Relaxed structures: Ga8P7As

In Ga8P7As, every Ga atom was replaced by Al or In. Each began in the structure of Ga8P7As, and the atoms and the lattice relaxed within its symmetry.

Ga8P7As (F-43m), relaxed in r2SCAN (our DFT code):
{"group": "F-43m", "cell": {"a": 10.956}, "sites": [["As", "4c", 0.25, 0.25, 0.25], ["Ga", "16e", 0.1227, 0.1227, 0.3773], ["Ga", "16e", 0.1251, 0.1251, 0.8749], ["P", "4d", 0.25, 0.25, 0.75], ["P", "24f", 0, 0, 0.2499]]}

Ga8P7As (F-43m), relaxed in PBEsol (our DFT code):
{"group": "F-43m", "cell": {"a": 10.931}, "sites": [["As", "4c", 0.25, 0.25, 0.25], ["Ga", "16e", 0.1226, 0.1226, 0.3774], ["Ga", "16e", 0.1252, 0.1252, 0.8748], ["P", "4d", 0.25, 0.25, 0.75], ["P", "24f", 0, 0, 0.2499]]}

Ga8P7As (F-43m), relaxed in vdW-DF3-opt2 (Quantum ESPRESSO):
{"group": "F-43m", "cell": {"a": 10.987}, "sites": [["As", "4c", 0.25, 0.25, 0.25], ["Ga", "16e", 0.1229, 0.1229, 0.3771], ["Ga", "16e", 0.1251, 0.1251, 0.8749], ["P", "4d", 0.25, 0.25, 0.75], ["P", "24f", 0, 0, 0.2499]]}

Ga8P7As (F-43m), relaxed in r2SCAN+D4 (our DFT code):
{"group": "F-43m", "cell": {"a": 10.913}, "sites": [["As", "4c", 0.25, 0.25, 0.25], ["Ga", "16e", 0.1227, 0.1227, 0.3773], ["Ga", "16e", 0.1252, 0.1252, 0.8748], ["P", "4d", 0.25, 0.25, 0.75], ["P", "24f", 0, 0, 0.2499]]}

Al8P7As (F-43m), relaxed in PBEsol (our DFT code):
{"group": "F-43m", "cell": {"a": 10.991}, "sites": [["Al", "16e", 0.1227, 0.1227, 0.3773], ["Al", "16e", 0.1252, 0.1252, 0.8748], ["As", "4c", 0.25, 0.25, 0.25], ["P", "4d", 0.25, 0.25, 0.75], ["P", "24f", 0, 0, 0.2497]]}

Al8P7As (F-43m), relaxed in vdW-DF3-opt2 (Quantum ESPRESSO):
{"group": "F-43m", "cell": {"a": 11.046}, "sites": [["Al", "16e", 0.1229, 0.1229, 0.3771], ["Al", "16e", 0.1251, 0.1251, 0.8749], ["As", "4c", 0.25, 0.25, 0.25], ["P", "4d", 0.25, 0.25, 0.75], ["P", "24f", 0, 0, 0.2498]]}

Al8P7As (F-43m), relaxed in r2SCAN+D4 (our DFT code):
{"group": "F-43m", "cell": {"a": 10.972}, "sites": [["Al", "16e", 0.1228, 0.1228, 0.3772], ["Al", "16e", 0.1252, 0.1252, 0.8748], ["As", "4c", 0.25, 0.25, 0.25], ["P", "4d", 0.25, 0.25, 0.75], ["P", "24f", 0, 0, 0.2498]]}

In8P7As (F-43m), relaxed in PBEsol (our DFT code):
{"group": "F-43m", "cell": {"a": 11.808}, "sites": [["As", "4c", 0.25, 0.25, 0.25], ["In", "16e", 0.1228, 0.1228, 0.3772], ["In", "16e", 0.1252, 0.1252, 0.8748], ["P", "4d", 0.25, 0.25, 0.75], ["P", "24f", 0, 0, 0.2497]]}

In8P7As (F-43m), relaxed in vdW-DF3-opt2 (Quantum ESPRESSO):
{"group": "F-43m", "cell": {"a": 11.881}, "sites": [["As", "4c", 0.25, 0.25, 0.25], ["In", "16e", 0.123, 0.123, 0.377], ["In", "16e", 0.1251, 0.1251, 0.8749], ["P", "4d", 0.25, 0.25, 0.75], ["P", "24f", 0, 0, 0.2497]]}

In8P7As (F-43m), relaxed in r2SCAN+D4 (our DFT code):
{"group": "F-43m", "cell": {"a": 11.824}, "sites": [["As", "4c", 0.25, 0.25, 0.25], ["In", "16e", 0.1229, 0.1229, 0.3771], ["In", "16e", 0.1251, 0.1251, 0.8749], ["P", "4d", 0.25, 0.25, 0.75], ["P", "24f", 0, 0, 0.2497]]}

Al8P7As (F-43m), held on the lattice of Ga8P7As, relaxed in r2SCAN (our DFT code):
{"group": "F-43m", "cell": {"a": 10.956}, "sites": [["Al", "16e", 0.1228, 0.1228, 0.3772], ["Al", "16e", 0.1252, 0.1252, 0.8748], ["As", "4c", 0.25, 0.25, 0.25], ["P", "4d", 0.25, 0.25, 0.75], ["P", "24f", 0, 0, 0.2498]]}

Al8P7As (F-43m), held on the lattice of Ga8P7As, relaxed in PBEsol (our DFT code):
{"group": "F-43m", "cell": {"a": 10.931}, "sites": [["Al", "16e", 0.1227, 0.1227, 0.3773], ["Al", "16e", 0.1252, 0.1252, 0.8748], ["As", "4c", 0.25, 0.25, 0.25], ["P", "4d", 0.25, 0.25, 0.75], ["P", "24f", 0, 0, 0.2497]]}

Al8P7As (F-43m), held on the lattice of Ga8P7As, relaxed in vdW-DF3-opt2 (Quantum ESPRESSO):
{"group": "F-43m", "cell": {"a": 10.987}, "sites": [["Al", "16e", 0.1229, 0.1229, 0.3771], ["Al", "16e", 0.1252, 0.1252, 0.8748], ["As", "4c", 0.25, 0.25, 0.25], ["P", "4d", 0.25, 0.25, 0.75], ["P", "24f", 0, 0, 0.2497]]}

Al8P7As (F-43m), held on the lattice of Ga8P7As, relaxed in r2SCAN+D4 (our DFT code):
{"group": "F-43m", "cell": {"a": 10.913}, "sites": [["Al", "16e", 0.1228, 0.1228, 0.3772], ["Al", "16e", 0.1252, 0.1252, 0.8748], ["As", "4c", 0.25, 0.25, 0.25], ["P", "4d", 0.25, 0.25, 0.75], ["P", "24f", 0, 0, 0.2497]]}
